Relaxed structures: Ba2HfOS3

In Ba2HfOS3, one S atom in 15 (next to 1 Hf) was replaced by P, As or Br. All runs used one cell of 35 atoms, in which the atoms and the lattice relaxed.

P substituting for S (next to 1 Hf) in Ba2HfOS3 (Immm), 1 in 15, spin-polarized, relaxed in r2SCAN:
35
Lattice="-8.2702 -5.0547 0 6.2031 -2.528 8.1676 -6.2031 2.528 8.1676" pbc="T T T"
Ba -6.192 -2.44 2.371
Ba -2.064 -2.442 2.371
S -8.203 -5.044 2.609
S -10.338 -2.527 5.512
S -6.194 -2.515 5.569
S -2.056 -2.53 5.568
S 2.056 -2.525 5.568
Ba -4.135 -5.055 5.838
Ba -8.265 -5.029 5.763
Ba -4.133 0.016 5.788
Hf -10.338 -2.527 8.145
S -2.066 -0.012 8.139
S -6.229 -5.055 8.165
S -2.041 -5.055 8.165
Hf -14.464 -2.525 8.168
O -12.398 -2.532 8.159
O -8.278 -2.521 8.159
Hf -6.212 -2.529 8.168
O -4.141 -2.541 8.21
Hf -2.066 -2.522 8.153
O 0 -2.528 8.236
Hf 2.066 -2.533 8.153
O 4.141 -2.515 8.21
S -6.203 0 8.17
Ba -4.135 -5.055 10.519
Ba -4.139 -0.085 10.539
Ba -0.01 -0.088 10.539
P -10.338 -2.527 10.792
S -6.27 -2.537 10.777
S -2.086 -2.541 10.791
S 2.086 -2.514 10.791
S -0.008 -0.012 13.736
Ba -6.208 -2.553 13.93
Ba -2.07 -2.543 13.956
S -4.137 -2.515 16.306

P substituting for S (next to 1 Hf) in Ba2HfOS3 (Immm), 1 in 15, spin-polarized, relaxed in PBEsol:
35
Lattice="-8.2203 -4.9952 0 6.1654 -2.4979 8.0427 -6.1654 2.4979 8.0427" pbc="T T T"
Ba -6.152 -2.407 2.329
Ba -2.054 -2.414 2.331
S -8.146 -4.985 2.585
S -10.276 -2.497 5.408
S -6.153 -2.485 5.465
S -2.043 -2.501 5.465
S 2.044 -2.494 5.465
Ba -8.216 -4.967 5.676
Ba -4.107 0.022 5.703
Ba -4.11 -4.995 5.756
S -6.198 -4.996 8.037
S -2.022 -4.995 8.037
Hf -14.378 -2.496 8.041
O -12.323 -2.505 8.031
Hf -10.276 -2.497 8.021
O -8.228 -2.49 8.031
Hf -6.173 -2.499 8.041
Hf -2.053 -2.492 8.03
Hf 2.053 -2.503 8.03
S -6.165 0 8.043
S -2.053 -0.012 8.013
O -4.116 -2.518 8.097
O 0 -2.498 8.128
O 4.116 -2.477 8.097
Ba -4.11 -4.995 10.345
Ba -4.112 -0.083 10.373
Ba -0.013 -0.091 10.371
P -10.276 -2.497 10.643
S -6.239 -2.507 10.628
S -2.075 -2.514 10.645
S 2.075 -2.481 10.645
S -0.012 -0.013 13.507
Ba -6.17 -2.526 13.719
Ba -2.058 -2.52 13.745
S -4.112 -2.486 16.055

As substituting for S (next to 1 Hf) in Ba2HfOS3 (Immm), 1 in 15, spin-polarized, relaxed in r2SCAN:
35
Lattice="-8.2694 -5.059 0 6.2027 -2.5305 8.1881 -6.2027 2.5305 8.1881" pbc="T T T"
Ba -6.193 -2.403 2.383
Ba -2.055 -2.415 2.384
S -8.179 -5.042 2.604
S -10.337 -2.529 5.506
S -6.182 -2.51 5.585
S -2.043 -2.528 5.595
S 2.044 -2.532 5.595
Ba -8.258 -5.021 5.768
Ba -4.133 0.021 5.811
Ba -4.134 -5.059 5.904
O -12.395 -2.539 8.129
Hf -10.337 -2.529 8.127
O -8.279 -2.518 8.129
S -6.25 -5.06 8.19
S -2.019 -5.058 8.19
O -4.14 -2.557 8.231
Hf -14.456 -2.527 8.182
Hf -6.219 -2.531 8.182
Hf -2.065 -2.522 8.172
Hf 2.065 -2.538 8.172
O 4.141 -2.503 8.231
S -6.202 0.001 8.197
S -2.063 -0.012 8.16
O 0 -2.53 8.291
Ba -4.134 -5.059 10.528
Ba -4.148 -0.114 10.573
Ba -0.009 -0.126 10.571
S -6.293 -2.546 10.792
S -2.101 -2.546 10.825
S 2.102 -2.514 10.825
As -10.337 -2.529 10.864
S -0.02 -0.019 13.774
Ba -6.214 -2.567 13.956
Ba -2.069 -2.55 13.999
S -4.139 -2.517 16.348

As substituting for S (next to 1 Hf) in Ba2HfOS3 (Immm), 1 in 15, spin-polarized, relaxed in PBEsol:
35
Lattice="-8.2188 -4.9997 0 6.1646 -2.5007 8.0626 -6.1646 2.5007 8.0626" pbc="T T T"
Ba -6.151 -2.363 2.34
Ba -2.042 -2.381 2.348
S -8.112 -4.981 2.578
S -10.274 -2.499 5.396
S -6.132 -2.479 5.479
S -2.027 -2.498 5.494
S 2.028 -2.502 5.494
Ba -8.208 -4.951 5.682
Ba -4.107 0.033 5.726
Ba -4.109 -5 5.822
O -12.32 -2.509 7.985
Hf -10.274 -2.499 7.998
O -8.228 -2.49 7.985
Hf -2.051 -2.492 8.05
Hf 2.052 -2.509 8.05
S -2.054 -0.012 8.036
S -6.22 -5.002 8.061
S -1.998 -4.998 8.061
Hf -14.369 -2.497 8.055
Hf -6.179 -2.502 8.055
O -4.115 -2.539 8.122
O 4.116 -2.461 8.122
S -6.164 0.001 8.073
O 0 -2.5 8.198
Ba -4.109 -5 10.348
Ba -4.123 -0.119 10.411
Ba -0.013 -0.137 10.403
S -6.271 -2.518 10.641
As -10.274 -2.499 10.708
S -2.095 -2.521 10.68
S 2.095 -2.48 10.68
S -0.032 -0.021 13.542
Ba -6.175 -2.548 13.744
Ba -2.057 -2.533 13.789
S -4.11 -2.488 16.099

Br substituting for S (next to 1 Hf) in Ba2HfOS3 (Immm), 1 in 15, relaxed in r2SCAN:
35
Lattice="-8.2686 -5.0407 0 6.2017 -2.5208 8.1802 -6.2017 2.5208 8.1802" pbc="T T T"
Ba -6.236 -2.397 2.392
Ba -2.017 -2.394 2.371
S -8.204 -5.034 2.616
S -10.336 -2.52 5.476
S -6.205 -2.533 5.559
S -2.073 -2.522 5.561
S 2.073 -2.519 5.561
Ba -4.147 -0.042 5.8
Ba 0.015 -0.029 5.77
Ba -4.134 -5.041 5.984
Hf -10.336 -2.52 7.939
S -6.257 -5.048 8.197
S -2.011 -5.034 8.197
O -4.148 -2.556 8.199
Hf -14.439 -2.516 8.178
O -12.37 -2.528 8.159
O -8.302 -2.512 8.159
Hf -6.233 -2.525 8.178
Hf -2.069 -2.51 8.177
O 0 -2.521 8.235
Hf 2.069 -2.531 8.177
O 4.148 -2.485 8.199
S -10.336 -0.015 8.196
S -6.202 0 8.172
S -2.067 0.016 8.196
Ba -4.134 -5.041 10.507
Ba -4.184 -0.126 10.551
Ba 0.035 -0.123 10.572
S -6.266 -2.527 10.796
S -2.091 -2.516 10.819
S 2.091 -2.525 10.819
Br -10.336 -2.52 10.928
S -8.265 -5.028 13.739
Ba -6.217 -2.492 13.951
Ba -2.055 -2.479 13.98

Br substituting for S (next to 1 Hf) in Ba2HfOS3 (Immm), 1 in 15, relaxed in PBEsol:
35
Lattice="-8.218 -4.9838 0 6.1633 -2.4915 8.0525 -6.1633 2.4915 8.0525" pbc="T T T"
Ba -2.004 -2.365 2.333
Ba -6.197 -2.365 2.35
S -8.157 -4.976 2.593
S -10.272 -2.492 5.367
S -6.165 -2.504 5.456
S -2.06 -2.493 5.458
S 2.06 -2.491 5.458
Ba -4.121 -0.039 5.711
Ba 0.013 -0.025 5.683
Ba -4.109 -4.984 5.891
Hf -10.272 -2.492 7.817
O -12.296 -2.5 8.036
O -8.249 -2.484 8.036
Hf -2.058 -2.483 8.049
Hf 2.057 -2.501 8.049
S -6.163 0 8.043
S -6.225 -4.991 8.066
S -1.994 -4.976 8.066
Hf -14.35 -2.488 8.052
Hf -6.195 -2.497 8.052
O -4.122 -2.537 8.076
O 0 -2.492 8.119
O 4.122 -2.446 8.076
S -10.27 -0.015 8.07
S -2.056 0.015 8.07
Ba -4.109 -4.984 10.331
Ba -4.16 -0.127 10.385
Ba 0.034 -0.127 10.403
S -6.225 -2.5 10.645
S -2.08 -2.488 10.667
S 2.08 -2.495 10.667
Br -10.272 -2.492 10.755
S -8.217 -4.971 13.508
Ba -6.177 -2.467 13.736
Ba -2.043 -2.453 13.764
